Relaxed structures: CrMoN2

In CrMoN2, every Mo atom was replaced by Ta or W. Each began in the structure of CrMoN2, and the atoms and the lattice relaxed within its symmetry.

CrTaN2 (R-3m), held on the lattice of CrMoN2, spin-polarized, relaxed in PBEsol (VASP):
{"group": "R-3m", "cell": {"a": 2.926, "c": 14.961}, "sites": [["Cr", "3a", 0, 0, 0], ["N", "6c", 0, 0, 0.2577], ["Ta", "3b", 0, 0, 0.5]]}
